Relaxed structures from a DFT study of Er on In's site in In2O3 (Ia-3)

They can include metastable forms and reference structures, such as a clean host or a free molecule. Learned potentials proposed many of the starting structures, and made any amorphous part.

A periodic cell (ErIn31O48), relaxed in r2SCAN:
80
Lattice="0 0 -10.1568 0 10.1568 0 10.1568 0 0" pbc="T T T"
In 7.605 7.264 -10.151
In 2.554 7.947 -10.15
O 3.648 1.339 -9.188
O 6.495 3.739 -9.189
O 1.421 6.417 -9.189
O 8.692 8.795 -9.162
O 9.159 1.463 -8.798
O 0.97 3.649 -8.82
O 6.04 6.496 -8.812
O 4.12 8.73 -8.816
O 6.416 0.97 -8.737
O 3.736 4.111 -8.735
O 8.812 6.034 -8.733
O 1.36 9.159 -8.696
In 5.073 2.538 -7.964
In 10.146 7.601 -7.95
In 7.946 0.009 -7.605
In 2.194 5.074 -7.621
In 7.269 5.075 -7.617
In 2.891 10.148 -7.609
In 10.147 2.551 -7.267
In 5.08 7.615 -7.272
O 1.338 0.971 -6.51
O 8.809 4.115 -6.498
O 3.736 6.042 -6.507
O 6.415 9.187 -6.498
O 4.11 1.424 -6.421
O 6.042 3.652 -6.421
O 0.969 6.496 -6.42
O 9.184 8.734 -6.419
O 8.729 1.343 -6.038
O 1.423 3.738 -6.048
O 6.503 6.418 -6.046
O 3.659 8.81 -6.044
In 5.077 0 -5.081
In 10.156 -0.001 -5.081
In 2.537 2.195 -5.085
In 7.614 2.887 -5.078
In 5.077 5.078 -5.081
In 10.155 5.079 -5.081
In 2.541 7.27 -5.084
In 7.616 7.961 -5.077
O 6.495 1.347 -4.117
O 3.651 3.737 -4.117
O 8.731 6.419 -4.114
O 1.425 8.813 -4.125
O 3.738 0.97 -3.663
O 0.97 1.422 -3.742
O 9.186 3.66 -3.743
O 6.418 4.113 -3.655
O 1.346 6.041 -3.663
O 4.113 6.505 -3.74
O 6.044 8.732 -3.74
O 8.816 9.185 -3.652
In 5.074 2.542 -2.889
In 0.007 7.606 -2.895
In 7.263 0.007 -2.552
In 2.207 10.146 -2.558
In 2.886 5.081 -2.545
In 7.961 5.083 -2.541
In 0.008 2.555 -2.211
In 5.082 7.618 -2.197
O 8.794 0.997 -1.466
O 1.342 4.121 -1.429
O 6.418 6.045 -1.427
O 0.996 8.693 -1.364
O 3.739 9.186 -1.425
O 6.033 1.426 -1.345
O 4.114 3.66 -1.349
O 9.185 6.507 -1.341
O 1.462 1.36 -1
O 8.733 3.74 -0.973
O 3.66 6.416 -0.972
O 6.506 8.817 -0.973
Er -0.001 0 -0.002
In 5.077 -0.001 -0.003
In 7.601 2.208 -0.011
In 2.549 2.892 -0.011
In 5.077 5.078 -0.003
In 10.156 5.078 -0.003

A periodic cell (ErIn31O48, charge +2), relaxed in r2SCAN:
80
Lattice="0 0 -10.1568 0 10.1568 0 10.1568 0 0" pbc="T T T"
In 0.007 5.039 -10.154
In 7.544 2.271 -10.059
In 2.604 2.939 -10.147
In 5.131 5.082 -10.149
In 7.634 7.311 -10.148
In 2.765 7.807 -9.935
Er 0.175 0.181 -9.831
O 3.658 1.337 -9.182
O 1.435 6.377 -9.185
O 8.765 8.855 -9.183
O 6.492 3.778 -9.139
O 9.083 1.553 -8.789
O 0.979 3.622 -8.806
O 8.817 6.022 -8.768
O 6.063 6.528 -8.806
O 4.227 8.761 -8.757
O 6.39 0.983 -8.715
O 3.756 4.133 -8.717
O 1.48 9.051 -8.725
In 10.143 7.559 -7.955
In 5.061 2.557 -7.919
In 2.201 5.051 -7.58
In 7.277 5.098 -7.592
In 2.956 10.144 -7.572
In 7.911 10.154 -7.591
In 10.133 2.594 -7.219
In 5.089 7.587 -7.221
O 1.327 0.946 -6.579
O 8.809 4.14 -6.475
O 3.729 6.041 -6.479
O 9.196 8.721 -6.464
O 6.397 9.181 -6.49
O 4.117 1.419 -6.39
O 6.051 3.647 -6.401
O 0.974 6.497 -6.402
O 8.734 1.344 -6.057
O 1.427 3.732 -6.02
O 6.486 6.392 -6.036
O 3.633 8.804 -6.002
In 2.565 2.2 -5.096
In 7.618 2.877 -5.073
In 0.002 5.082 -5.061
In 5.074 5.056 -5.063
In 7.583 7.931 -5.13
In -0.001 10.144 -5.117
In 5.077 10.143 -5.058
In 2.528 7.263 -5.042
O 6.514 1.322 -4.104
O 3.661 3.718 -4.092
O 8.683 6.388 -4.124
O 1.401 8.798 -3.986
O 0.992 1.432 -3.803
O 8.72 9.171 -3.822
O 9.205 3.642 -3.731
O 4.096 6.478 -3.722
O 5.992 8.684 -3.741
O 3.776 0.97 -3.615
O 6.433 4.099 -3.644
O 1.315 6.061 -3.621
In 10.03 7.621 -2.978
In 5.125 2.539 -2.878
In 2.195 0.08 -2.563
In 7.243 10.072 -2.607
In 2.894 5.065 -2.549
In 7.971 5.052 -2.538
In 0.12 2.58 -2.258
In 5.063 7.584 -2.197
O 0.012 9.533 -1.698
O 9.177 0.525 -1.639
O 1.373 4.134 -1.411
O 6.477 6.053 -1.411
O 6.223 1.403 -1.348
O 4.177 3.642 -1.332
O 9.257 6.522 -1.343
O 3.534 9.121 -1.342
O 1.514 1.41 -0.979
O 8.774 3.584 -1.005
O 3.7 6.376 -0.957
O 6.443 8.816 -0.983
In 5.077 0.022 -0.007

A periodic cell (ErIn31O48), relaxed in r2SCAN:
80
Lattice="0 0 -10.1568 0 10.1568 0 10.1568 0 0" pbc="T T T"
O 3.675 1.349 -9.205
O 6.507 3.735 -9.191
O 1.423 6.413 -9.193
O 8.708 8.81 -9.191
O 4.122 8.678 -8.855
O 9.184 1.42 -8.818
O 0.971 3.646 -8.816
O 6.058 6.488 -8.82
O 1.301 9.17 -8.757
O 6.412 0.965 -8.734
O 3.739 4.109 -8.734
O 8.817 6.038 -8.74
In 5.089 2.551 -7.956
In 10.14 7.609 -7.967
In 7.954 -0.001 -7.62
In 2.196 5.078 -7.62
In 7.28 5.078 -7.62
Er 2.885 10.155 -7.62
In 10.14 2.547 -7.272
In 5.088 7.604 -7.284
O 1.302 0.986 -6.484
O 8.817 4.117 -6.499
O 3.739 6.045 -6.505
O 6.411 9.19 -6.506
O 4.122 1.477 -6.386
O 6.057 3.666 -6.419
O 0.972 6.509 -6.424
O 9.183 8.735 -6.422
O 8.708 1.345 -6.049
O 1.424 3.743 -6.047
O 6.507 6.42 -6.049
O 3.675 8.806 -6.036
In 5.086 0.014 -5.072
In 10.135 0.013 -5.069
In 2.531 2.212 -5.062
In 7.617 2.89 -5.074
In 0.003 5.085 -5.08
In 5.081 5.081 -5.079
In 2.545 7.274 -5.076
In 7.614 7.963 -5.082
O 6.506 1.347 -4.102
O 3.656 3.745 -4.104
O 8.731 6.422 -4.114
O 1.42 8.82 -4.12
O 0.965 1.427 -3.729
O 9.192 3.657 -3.737
O 6.42 4.113 -3.653
O 1.343 6.049 -3.656
O 4.112 6.502 -3.74
O 6.047 8.734 -3.74
O 8.81 9.187 -3.653
O 3.735 0.973 -3.649
In 5.081 2.541 -2.881
In 10.155 7.615 -2.892
In 2.193 -0.001 -2.542
In 7.271 0 -2.541
In 2.881 5.078 -2.542
In 7.965 5.078 -2.542
In 10.155 2.539 -2.192
In 5.08 7.614 -2.201
O 8.811 0.968 -1.429
O 1.343 4.106 -1.427
O 6.421 6.042 -1.431
O 0.965 8.728 -1.355
O 3.735 9.183 -1.435
O 6.048 1.42 -1.343
O 4.112 3.653 -1.343
O 9.192 6.499 -1.346
O 1.421 1.335 -0.963
O 8.732 3.734 -0.97
O 3.657 6.41 -0.98
O 6.507 8.808 -0.981
In 7.615 2.193 -0.001
In 2.545 2.882 -0.007
In 0.003 5.071 -0.003
In 5.081 5.074 -0.005
In 7.616 7.264 -0.008
In 2.532 7.943 -0.022
In 5.085 10.142 -0.012
In 10.135 10.142 -0.014

A periodic cell (ErIn31O48, charge +2), relaxed in r2SCAN:
80
Lattice="0 0 -10.1568 0 10.1568 0 10.1568 0 0" pbc="T T T"
O 3.697 1.358 -9.233
O 6.515 3.74 -9.182
O 8.785 8.805 -9.176
O 1.4 6.585 -9.135
O 9.114 1.452 -8.86
O 4.034 8.648 -8.884
O 0.98 3.708 -8.838
O 6.054 6.511 -8.823
O 6.379 0.957 -8.723
O 3.738 4.122 -8.742
O 8.81 6.02 -8.74
O 1.034 9.63 -8.181
In 5.09 2.577 -7.961
In 10.048 7.547 -7.863
Er 3.104 0.002 -7.618
In 7.934 0 -7.618
In 2.211 5.079 -7.619
In 7.265 5.079 -7.618
In 10.047 2.61 -7.374
In 5.088 7.582 -7.276
O 1.026 0.513 -7.06
O 8.81 4.137 -6.497
O 3.738 6.035 -6.494
O 6.378 9.2 -6.514
O 4.036 1.512 -6.351
O 6.056 3.647 -6.412
O 0.98 6.446 -6.399
O 9.111 8.703 -6.377
O 8.788 1.352 -6.06
O 1.401 3.569 -6.103
O 6.514 6.416 -6.054
O 3.695 8.801 -6.004
In 7.635 2.885 -5.078
In 0.013 5.05 -5.062
In 5.119 5.098 -5.069
In 2.563 7.259 -5.054
In 5.098 0.008 -5.034
In 2.612 2.295 -4.957
In 7.59 7.931 -5.043
In 10.077 10.103 -5.038
O 6.528 1.344 -4.118
O 3.706 3.793 -4.081
O 8.753 6.407 -4.103
O 1.421 8.815 -4.089
O 0.996 1.402 -3.85
O 9.219 3.635 -3.747
O 6.457 4.117 -3.658
O 4.137 6.514 -3.738
O 6.065 8.739 -3.729
O 3.764 0.998 -3.614
O 1.36 6.035 -3.65
O 8.818 9.153 -3.603
In 5.139 2.567 -2.867
In 0.017 7.602 -2.865
In 2.218 -0.001 -2.539
In 7.279 0 -2.54
In 2.911 5.079 -2.539
In 7.992 5.078 -2.54
In 0.016 2.552 -2.215
In 5.138 7.59 -2.211
O 8.818 1.002 -1.477
O 3.764 9.158 -1.464
O 6.066 1.417 -1.351
O 1.36 4.12 -1.431
O 6.457 6.039 -1.422
O 4.137 3.644 -1.342
O 9.219 6.522 -1.332
O 0.995 8.753 -1.231
O 1.422 1.34 -0.989
O 8.754 3.749 -0.978
O 3.707 6.365 -0.998
O 6.528 8.812 -0.96
In 2.612 7.862 -0.121
In 10.076 0.051 -0.043
In 7.591 2.226 -0.037
In 2.564 2.898 -0.026
In 0.012 5.106 -0.018
In 5.12 5.059 -0.009
In 7.634 7.27 -0.001
In 5.099 10.148 -0.046

A periodic cell (ErIn63O96), relaxed in r2SCAN:
160
Lattice="-10.1568 -10.1568 0 -10.1568 0 -10.1568 0 -10.1568 -10.1568" pbc="T T T"
O -11.607 -11.501 -19.345
O -14.272 -13.812 -18.972
O -16.579 -16.205 -18.889
In -13.039 -15.23 -17.772
In -12.361 -10.157 -17.774
In -15.24 -12.696 -17.431
In -10.172 -7.616 -17.423
O -16.579 -14.268 -16.66
O -13.901 -11.125 -16.66
O -14.258 -16.648 -16.576
O -11.129 -11.577 -16.577
O -8.849 -9.175 -16.642
O -16.196 -18.845 -16.546
O -18.895 -16.571 -16.201
O -13.814 -13.89 -16.203
O -11.607 -8.813 -16.202
In -15.23 -20.301 -15.226
In -12.694 -17.424 -15.234
In -15.236 -15.233 -15.234
In -17.776 -13.04 -15.236
In -12.698 -12.35 -15.237
In -10.175 -10.142 -15.228
In -7.627 -7.947 -15.22
O -13.806 -18.967 -14.261
O -16.66 -16.57 -14.261
O -11.581 -13.891 -14.268
O -8.735 -11.492 -14.273
O -13.818 -8.815 -14.264
O -11.121 -16.657 -13.894
O -16.206 -13.809 -13.897
O -14.269 -11.58 -13.895
O -9.193 -8.729 -13.883
O -11.13 -6.503 -13.893
O -13.893 -16.201 -13.809
O -18.975 -14.265 -13.81
O -8.815 -14.263 -13.81
O -11.502 -11.124 -13.809
O -6.424 -9.184 -13.804
In -15.235 -17.77 -13.038
In -10.158 -12.694 -13.042
In -17.432 -15.236 -12.697
In -12.349 -15.235 -12.696
In -13.044 -10.156 -12.697
In -7.965 -10.156 -12.693
In -2.887 -10.158 -12.694
In -12.356 -5.079 -12.696
In -15.236 -12.699 -12.355
In -5.083 -12.695 -12.353
In -10.157 -17.775 -12.35
In -10.162 -7.616 -12.346
O -11.502 -19.345 -11.584
O -8.814 -16.206 -11.582
O -13.893 -14.269 -11.583
O -16.581 -11.129 -11.588
O -6.425 -11.126 -11.582
O -11.503 -9.189 -11.58
O -8.818 -6.047 -11.582
O -11.121 -13.814 -11.499
O -19.35 -11.583 -11.509
O -9.192 -11.581 -11.499
O -14.269 -8.734 -11.498
O -4.113 -8.732 -11.497
O -6.05 -6.506 -11.496
O -11.129 -3.655 -11.5
O -11.582 -16.579 -11.124
O -16.661 -13.902 -11.133
O -6.507 -13.894 -11.126
O -13.806 -11.504 -11.13
O -3.661 -11.499 -11.128
O -8.737 -8.815 -11.121
O -11.587 -6.42 -11.124
In -7.614 -17.432 -10.161
In -10.155 -15.24 -10.155
In -5.083 -15.235 -10.156
In -12.693 -13.046 -10.159
In -17.784 -12.368 -10.174
In -7.621 -12.352 -10.157
In -15.231 -10.169 -10.166
In -10.161 -10.158 -10.156
In -5.084 -10.156 -10.157
In -12.701 -7.963 -10.157
In -2.542 -7.964 -10.155
In -7.621 -7.273 -10.155
In -10.16 -5.081 -10.158
In -5.079 -5.081 -10.158
In -12.705 -2.886 -10.16
O -8.733 -13.895 -9.187
O -11.585 -11.501 -9.188
O -16.643 -8.81 -9.197
O -6.508 -8.815 -9.188
O -13.809 -6.417 -9.187
O -3.656 -6.423 -9.188
O -8.737 -3.742 -9.191
O -9.189 -16.667 -8.812
O -14.258 -13.821 -8.816
O -16.197 -11.628 -8.846
O -6.051 -11.582 -8.816
O -11.131 -8.732 -8.815
O -0.973 -8.737 -8.815
O -9.192 -6.504 -8.815
O -8.85 -0.982 -8.751
O -11.496 -14.271 -8.732
O -8.82 -11.127 -8.732
O -13.901 -9.191 -8.729
O -3.744 -9.189 -8.732
O -6.422 -6.046 -8.732
O -11.503 -4.112 -8.737
In -10.16 -12.697 -7.961
In -15.228 -7.605 -7.955
In -5.083 -7.618 -7.961
In -10.172 -2.542 -7.969
In -7.965 -15.236 -7.616
Er -17.436 -10.157 -7.618
In -12.353 -10.157 -7.617
In -7.278 -10.156 -7.619
In -7.965 -5.077 -7.619
In -2.883 -5.083 -7.619
In -10.159 -7.618 -7.274
In -5.072 -2.553 -7.28
O -13.902 -11.122 -6.506
O -8.82 -9.188 -6.503
O -11.495 -6.044 -6.503
O -1.347 -6.045 -6.498
O -6.423 -4.109 -6.503
O -9.191 -13.809 -6.419
O -11.13 -11.582 -6.42
O -6.052 -8.733 -6.42
O -4.116 -6.501 -6.421
O -9.188 -3.645 -6.423
O -6.508 -11.498 -6.049
O -11.586 -8.814 -6.046
O -8.734 -6.418 -6.048
O -3.653 -3.739 -6.047
O -6.486 -1.347 -6.037
In -12.701 -12.35 -5.078
In -10.161 -10.156 -5.079
In -5.084 -10.157 -5.079
In -7.622 -7.961 -5.079
In -2.55 -7.271 -5.076
In -10.155 -5.073 -5.08
In -5.083 -5.079 -5.08
In -0.004 -5.076 -5.077
In -7.613 -2.882 -5.073
O -8.736 -11.498 -4.115
O -6.506 -6.42 -4.111
O -1.43 -3.736 -4.11
O -11.502 -11.124 -3.656
O -6.424 -9.187 -3.654
O -9.193 -8.732 -3.736
O -3.742 -6.045 -3.653
O -6.047 -3.657 -3.736
O -4.112 -1.422 -3.737
In -10.162 -12.696 -2.888
In -5.083 -7.618 -2.883
In -7.965 -10.158 -2.542
In -7.275 -5.079 -2.54
O -3.743 -4.111 -1.426
O -6.048 -6.501 -1.343
O -8.736 -8.821 -0.963
In -0.019 -0.015 -0.007

A periodic cell (ErIn63O96, charge +2), relaxed in r2SCAN:
160
Lattice="-10.1568 -10.1568 0 -10.1568 0 -10.1568 0 -10.1568 -10.1568" pbc="T T T"
O -11.558 -11.509 -19.334
O -14.28 -13.813 -18.972
O -16.586 -16.219 -18.896
O -9.13 -10.68 -18.335
In -13.061 -15.246 -17.773
In -12.414 -10.158 -17.775
In -10.285 -7.563 -17.517
In -15.273 -12.701 -17.441
O -9.135 -9.644 -17.219
O -16.602 -14.291 -16.656
O -13.939 -11.129 -16.662
O -14.279 -16.671 -16.571
O -16.293 -18.808 -16.517
O -11.226 -11.606 -16.547
O -18.936 -16.748 -16.251
O -13.835 -13.897 -16.219
O -11.556 -8.806 -16.216
In -12.693 -17.434 -15.238
In -15.226 -15.219 -15.236
In -10.163 -15.243 -15.225
In -17.792 -13.049 -15.227
In -12.758 -12.376 -15.21
In -10.259 -10.207 -15.214
In -5.058 -10.153 -15.185
In -10.171 -5.1 -15.227
In -7.565 -7.874 -15.124
O -13.81 -18.968 -14.255
O -11.594 -13.898 -14.268
O -8.759 -11.484 -14.308
O -13.819 -8.821 -14.285
O -16.635 -16.531 -14.234
O -9.19 -8.749 -14.027
O -11.128 -16.664 -13.897
O -16.209 -13.804 -13.901
O -14.288 -11.565 -13.897
O -11.128 -6.521 -13.904
O -13.89 -16.199 -13.816
O -18.985 -14.285 -13.81
O -8.816 -14.257 -13.809
O -11.53 -11.15 -13.788
O -6.414 -9.169 -13.784
In -15.205 -17.755 -13.014
In -10.166 -12.708 -13.039
In -17.435 -15.236 -12.696
In -12.349 -15.236 -12.696
In -7.966 -10.178 -12.716
In -2.893 -10.17 -12.69
In -13.051 -10.144 -12.702
In -12.362 -5.079 -12.695
In -10.165 -17.762 -12.353
In -15.205 -12.717 -12.378
In -10.163 -7.615 -12.374
In -5.084 -12.7 -12.343
O -11.529 -19.321 -11.606
O -8.816 -16.212 -11.585
O -13.889 -14.273 -11.576
O -16.57 -11.145 -11.609
O -6.43 -11.132 -11.592
O -11.495 -9.178 -11.605
O -8.828 -6.029 -11.582
O -11.128 -13.809 -11.496
O -9.193 -11.578 -11.516
O -14.259 -8.722 -11.508
O -4.13 -8.747 -11.495
O -6.053 -6.513 -11.492
O -11.127 -3.639 -11.488
O -19.344 -11.564 -11.366
O -16.634 -13.942 -11.158
O -8.744 -8.803 -11.191
O -11.593 -16.573 -11.124
O -6.512 -13.898 -11.125
O -13.811 -11.503 -11.136
O -3.661 -11.493 -11.108
O -11.582 -6.411 -11.137
In -17.718 -12.439 -10.269
In -7.611 -17.426 -10.176
In -10.162 -15.228 -10.168
In -5.085 -15.232 -10.165
In -12.692 -13.038 -10.155
In -7.634 -12.358 -10.16
In -15.214 -10.159 -10.208
In -10.167 -10.158 -10.174
In -5.112 -10.158 -10.151
In -0.103 -10.11 -10.18
In -12.693 -7.953 -10.165
In -2.599 -7.938 -10.181
In -7.636 -7.266 -10.164
In -10.169 -5.058 -10.164
In -5.068 -5.097 -10.156
In -12.718 -2.884 -10.159
O -8.741 -13.898 -9.182
O -11.589 -11.494 -9.185
O -16.616 -8.81 -9.231
O -6.542 -8.807 -9.189
O -13.812 -6.419 -9.197
O -3.675 -6.417 -9.174
O -8.776 -3.567 -9.142
O -16.29 -11.662 -8.875
O -9.199 -16.666 -8.829
O -14.278 -13.799 -8.821
O -6.076 -11.581 -8.818
O -11.133 -8.723 -8.829
O -1.068 -8.711 -8.846
O -9.199 -6.442 -8.82
O -11.507 -14.274 -8.729
O -8.84 -11.127 -8.741
O -13.926 -9.203 -8.721
O -3.781 -9.184 -8.73
O -6.445 -6.023 -8.736
O -11.526 -4.127 -8.74
In -10.166 -12.706 -7.956
In -15.223 -7.586 -7.971
In -5.115 -7.612 -7.952
In -10.284 -2.595 -7.878
In -7.969 -15.257 -7.629
Er -17.228 -10.157 -7.618
In -12.353 -10.157 -7.617
In -7.305 -10.156 -7.619
In -7.968 -5.056 -7.605
In -2.903 -5.068 -7.62
In -10.166 -7.609 -7.279
In -5.065 -2.571 -7.265
O -13.926 -11.11 -6.514
O -8.84 -9.188 -6.494
O -11.508 -6.042 -6.506
O -1.37 -6.032 -6.496
O -6.428 -4.093 -6.497
O -9.201 -13.872 -6.414
O -11.132 -11.592 -6.406
O -6.078 -8.733 -6.419
O -4.123 -6.499 -6.42
O -9.2 -3.648 -6.406
O -8.742 -6.415 -6.053
O -6.543 -11.508 -6.048
O -11.59 -8.822 -6.049
O -3.653 -3.737 -6.039
O -6.459 -1.346 -6.005
In -12.692 -12.36 -5.07
In -10.166 -10.156 -5.061
In -5.114 -10.156 -5.085
In -7.634 -7.955 -5.076
In -2.562 -7.275 -5.078
In -5.085 -5.081 -5.072
In -7.611 -2.887 -5.06
O -6.511 -6.415 -4.113
O -1.425 -3.747 -4.097
O -8.742 -11.511 -4.044
O -9.193 -8.734 -3.72
O -3.74 -6.048 -3.655
O -6.048 -3.652 -3.734
O -4.101 -1.433 -3.727
O -11.493 -11.136 -3.63
O -6.431 -9.181 -3.644
In -10.162 -12.7 -2.86
In -5.084 -7.613 -2.894
In -7.965 -10.135 -2.519
In -7.275 -5.079 -2.541
O -3.74 -4.108 -1.425
O -6.048 -6.505 -1.346
O -8.759 -8.83 -0.927

A periodic cell (ErIn31O48, charge +2), relaxed in HSE06:
80
Lattice="0 0 -10.1568 0 10.1568 0 10.1568 0 0" pbc="T T T"
O 3.715 1.371 -9.25
O 6.505 3.742 -9.186
O 8.781 8.812 -9.172
O 1.398 6.602 -9.13
O 9.108 1.466 -8.862
O 4.038 8.642 -8.887
O 0.971 3.726 -8.834
O 6.06 6.504 -8.814
O 6.378 0.958 -8.721
O 3.728 4.124 -8.748
O 8.806 6.029 -8.739
O 1.016 9.661 -8.164
In 5.089 2.583 -7.97
In 10.051 7.548 -7.872
Er 3.099 0 -7.618
In 7.932 0 -7.618
In 2.205 5.078 -7.618
In 7.262 5.078 -7.618
In 10.051 2.609 -7.365
In 5.089 7.573 -7.266
O 1.015 0.493 -7.075
O 8.806 4.127 -6.498
O 3.729 6.033 -6.489
O 6.378 9.199 -6.515
O 6.06 3.652 -6.422
O 0.972 6.43 -6.403
O 9.108 8.691 -6.374
O 4.038 1.514 -6.35
O 8.782 1.345 -6.065
O 1.398 3.554 -6.106
O 6.506 6.414 -6.05
O 3.715 8.785 -5.986
In 7.63 2.878 -5.08
In 0.01 5.046 -5.06
In 5.113 5.088 -5.071
In 5.106 0.001 -5.024
In 2.616 2.291 -4.96
In 2.562 7.252 -5.05
In 7.596 7.924 -5.047
In 10.077 10.101 -5.04
O 6.526 1.338 -4.112
O 3.702 3.789 -4.073
O 8.754 6.403 -4.093
O 1.415 8.805 -4.075
O 1.005 1.392 -3.864
O 9.216 3.635 -3.749
O 6.456 4.104 -3.662
O 1.363 6.037 -3.655
O 4.139 6.506 -3.738
O 6.085 8.736 -3.728
O 3.767 0.999 -3.612
O 8.828 9.153 -3.608
In 5.137 2.562 -2.862
In 0.019 7.601 -2.86
In 2.217 0 -2.54
In 7.291 -0.001 -2.54
In 2.912 5.078 -2.54
In 7.985 5.078 -2.54
In 0.019 2.555 -2.22
In 5.137 7.595 -2.217
O 8.828 1.003 -1.473
O 3.767 9.157 -1.467
O 6.085 1.42 -1.351
O 1.363 4.119 -1.425
O 6.456 6.052 -1.417
O 4.139 3.651 -1.341
O 9.217 6.522 -1.331
O 1.004 8.764 -1.216
O 1.416 1.351 -1.004
O 8.754 3.753 -0.988
O 3.702 6.368 -1.007
O 6.526 8.818 -0.967
In 5.106 -0.001 -0.055
In 2.616 7.866 -0.119
In 10.077 0.055 -0.039
In 7.596 2.232 -0.033
In 2.561 2.904 -0.03
In 0.01 5.11 -0.019
In 5.113 5.069 -0.008
In 7.63 7.278 0

A periodic cell (ErIn31O48), relaxed in HSE06:
80
Lattice="0 0 -10.1568 0 10.1568 0 10.1568 0 0" pbc="T T T"
O 3.69 1.359 -9.216
O 6.506 3.734 -9.19
O 1.421 6.409 -9.192
O 8.704 8.808 -9.19
O 4.127 8.671 -8.861
O 9.181 1.418 -8.816
O 0.973 3.648 -8.813
O 6.061 6.484 -8.817
O 1.29 9.157 -8.771
O 6.412 0.966 -8.735
O 3.737 4.11 -8.737
O 8.816 6.039 -8.743
In 5.091 2.555 -7.959
In 10.138 7.607 -7.971
Er 2.878 0 -7.62
In 7.955 -0.001 -7.62
In 2.196 5.077 -7.62
In 7.279 5.078 -7.62
In 10.138 2.548 -7.27
In 5.091 7.6 -7.281
O 1.291 0.999 -6.468
O 8.816 4.116 -6.497
O 3.738 6.046 -6.503
O 6.412 9.189 -6.504
O 4.128 1.484 -6.379
O 6.061 3.671 -6.422
O 0.973 6.507 -6.427
O 9.181 8.737 -6.424
O 8.705 1.347 -6.05
O 1.421 3.746 -6.047
O 6.507 6.421 -6.05
O 3.69 8.797 -6.025
In 5.089 0.014 -5.066
In 10.132 0.014 -5.067
In 2.529 2.216 -5.059
In 7.615 2.892 -5.074
In 0.002 5.085 -5.08
In 5.081 5.08 -5.08
In 2.546 7.27 -5.074
In 7.615 7.964 -5.082
O 6.505 1.35 -4.098
O 3.658 3.745 -4.1
O 8.734 6.423 -4.112
O 1.418 8.818 -4.121
O 3.732 0.976 -3.651
O 0.966 1.425 -3.723
O 9.189 3.66 -3.735
O 6.421 4.111 -3.655
O 1.345 6.051 -3.657
O 4.111 6.499 -3.739
O 6.052 8.736 -3.738
O 8.809 9.185 -3.656
In 5.079 2.541 -2.881
In 10.155 7.616 -2.894
In 2.191 -0.001 -2.542
In 2.884 5.078 -2.542
In 7.965 5.078 -2.542
In 7.272 10.156 -2.541
In 10.156 2.539 -2.189
In 5.08 7.614 -2.203
O 8.81 0.97 -1.427
O 1.345 4.105 -1.425
O 6.422 6.045 -1.427
O 0.966 8.73 -1.36
O 3.732 9.18 -1.433
O 6.052 1.419 -1.346
O 4.111 3.657 -1.345
O 9.19 6.496 -1.348
O 1.419 1.337 -0.963
O 8.733 3.732 -0.971
O 3.659 6.411 -0.983
O 6.504 8.805 -0.984
In 7.615 2.191 -0.001
In 2.545 2.885 -0.009
In 0.002 5.07 -0.004
In 5.081 5.075 -0.004
In 7.615 7.264 -0.009
In 2.529 7.94 -0.025
In 5.089 10.142 -0.017
In 10.132 10.141 -0.016

A periodic cell (ErIn31O48, charge +1, net moment 1 μB), relaxed in HSE06:
80
Lattice="0 0 -10.1568 0 10.1568 0 10.1568 0 0" pbc="T T T"
In 7.621 2.21 -10.146
O 3.692 1.328 -9.205
O 6.497 3.825 -9.166
O 1.37 6.399 -9.195
O 8.722 8.822 -9.195
O 5.926 6.668 -8.898
O 4.215 8.568 -8.869
O 9.185 1.42 -8.811
O 0.963 3.649 -8.809
O 8.705 6.07 -8.758
O 1.335 9.137 -8.783
O 6.418 1.01 -8.732
O 3.731 4.107 -8.746
In 10.128 7.613 -7.97
In 5.078 2.564 -7.949
In 7.955 0.014 -7.617
In 7.317 5.033 -7.563
In 2.185 5.074 -7.619
Er 2.884 10.146 -7.609
In 10.155 2.534 -7.264
In 5.067 7.632 -7.145
O 1.311 0.981 -6.483
O 8.84 4.1 -6.484
O 3.731 6.037 -6.486
O 6.417 9.21 -6.482
O 4.122 1.479 -6.381
O 6.07 3.663 -6.41
O 0.965 6.503 -6.436
O 9.181 8.747 -6.435
O 6.515 6.416 -6.101
O 8.717 1.347 -6.045
O 1.428 3.74 -6.045
O 3.675 8.808 -6.002
In 10.142 0.015 -5.068
In 2.53 2.21 -5.053
In 7.629 2.878 -5.053
In 0.011 5.077 -5.071
In 5.071 5.061 -5.07
In 2.528 7.26 -5.062
In 7.631 7.977 -5.082
In 5.092 0.032 -5.046
O 6.506 1.353 -4.085
O 3.656 3.737 -4.095
O 8.728 6.425 -4.121
O 1.419 8.817 -4.124
O 0.972 1.422 -3.723
O 9.188 3.662 -3.725
O 6.418 4.114 -3.654
O 1.34 6.048 -3.66
O 4.113 6.494 -3.742
O 6.056 8.734 -3.743
O 8.814 9.192 -3.662
O 3.735 0.973 -3.639
In 5.078 2.538 -2.878
In -0.001 7.621 -2.908
In 2.867 5.063 -2.551
In 7.286 0.015 -2.546
In 7.961 5.079 -2.545
In 2.192 10.152 -2.539
In 0 2.534 -2.188
In 5.069 7.623 -2.21
O 8.815 0.977 -1.418
O 1.335 4.096 -1.42
O 6.42 6.059 -1.41
O 9.197 6.491 -1.36
O 0.961 8.727 -1.368
O 3.728 9.175 -1.405
O 6.064 1.443 -1.333
O 4.091 3.637 -1.348
O 1.423 1.33 -0.957
O 8.72 3.738 -0.964
O 3.638 6.399 -0.999
O 6.505 8.834 -1.004
In 5.045 5.051 -0.058
In 7.657 7.321 -0.086
In 5.101 0.006 -0.029
In 2.531 2.871 -0.003
In 10.139 5.057 -0.004
In 2.505 7.914 -0.045
In 10.147 10.149 -0.015
